Crystal record: PbSiS3 (R3c)

The starting structure is that of Al2O3 (R-3c), with O replaced by S and Al replaced by equal parts of Pb and Si in one ordered arrangement.

How was it computed?
Structure relaxed by PBEsol in the program GPAW. Relaxed separately: the machine-learned potential PET-MAD-S 1.6.

Computing times, on virtual CPUs of a shared server
Method | k-points | One run
PBEsol (GPAW) | 5×5×5 | 4.9 min on 2 CPUs
r2SCAN (VASP) | 5×5×5 | not given
PET-MAD-S 1.6 | n/a | under 1 s on 1 CPU
One run is the wall time to compute the 10-atom cell from scratch, at fixed geometry with those k-points, plus any analysis of its bands, orbitals and charges, which differs between methods.

The formation energy's elemental references include the S8 molecule.

Where are the atoms?
{"space_group": "R3c (No. 161, hexagonal axes)", "abc_angstrom": [6.599, 6.599, 21.234], "angles": [90, 90, 120], "sites": [["Si", "6a", 0, 0, 0.4003], ["S", "18b", 0.3339, 0.051, 0.2376], ["Pb", "6a", 0, 0, 0.1369]]}

Si has 3 S at 2.05 Å; Pb has 6 S at 2.89 to 2.97 Å.

What does the calculation predict?
Property | Method and value
Formation energy (eV/atom) | PBEsol gives −0.442, PET-MAD-S 1.6 gives −0.596
Bulk modulus (GPa) | PET-MAD-S 1.6 gives 23

What is known of its stability?
At 0 K, PBEsol finds almost no stiffness against one strain, though PBEsol in the program VASP finds no imaginary vibration at the zone centre.